Relaxed structures: ZrTi3

Films of ZrTi3 with (0001) faces were cut to different thicknesses. Each has the bulk's composition, and bare surfaces. The in-plane lattice was held at the bulk's, and all atoms relaxed.

ZrTi3 (P63/mmc), relaxed in PBEsol (GPAW):
{"group": "P6_3/mmc", "cell": {"a": 5.971, "c": 4.696}, "sites": [["Ti", "6h", 0.1608, 0.3216, 0.25], ["Zr", "2d", "1/3", "2/3", 0.75]]}

The (0001) surface of ZrTi3 (P63/mmc), 4.7 Å film, relaxed in PBEsol (GPAW):
8
Lattice="5.9708 0 0 -2.9854 5.1709 0 0 0 15.3475" pbc="T T F"
Zr 2.985 1.724 6.159
Ti 0 1.839 6.767
Ti -1.392 4.251 6.767
Ti 1.392 4.251 6.767
Ti 1.593 0.92 8.581
Ti 4.378 0.92 8.581
Ti 2.985 3.332 8.581
Zr 0 3.447 9.189

The (0001) surface of ZrTi3 (P63/mmc), 7.0 Å film, relaxed in PBEsol (GPAW):
12
Lattice="5.9708 0 0 -2.9854 5.1709 0 0 0 17.695" pbc="T T F"
Ti 0 1.62 6.587
Zr 2.985 1.724 6.551
Ti -1.583 4.361 6.587
Ti 1.583 4.361 6.587
Ti 1.446 0.835 8.847
Ti 4.525 0.835 8.847
Zr 0 3.447 8.847
Ti 2.985 3.501 8.847
Ti 0 1.62 11.108
Zr 2.985 1.724 11.144
Ti -1.583 4.361 11.108
Ti 1.583 4.361 11.108

The (0001) surface of ZrTi3 (P63/mmc), 9.4 Å film, relaxed in PBEsol (GPAW):
16
Lattice="5.9708 0 0 -2.9854 5.1709 0 0 0 20.0425" pbc="T T F"
Ti 0 1.624 6.593
Zr 2.985 1.724 6.557
Ti -1.579 4.359 6.593
Ti 1.579 4.359 6.593
Ti 1.449 0.836 8.795
Ti 4.522 0.836 8.795
Zr 0 3.447 8.77
Ti 2.985 3.498 8.795
Ti 0 1.673 11.248
Ti -1.537 4.334 11.248
Ti 1.537 4.334 11.248
Zr 2.985 1.724 11.273
Ti 1.406 0.812 13.449
Ti 4.564 0.812 13.449
Ti 2.985 3.547 13.449
Zr 0 3.447 13.486
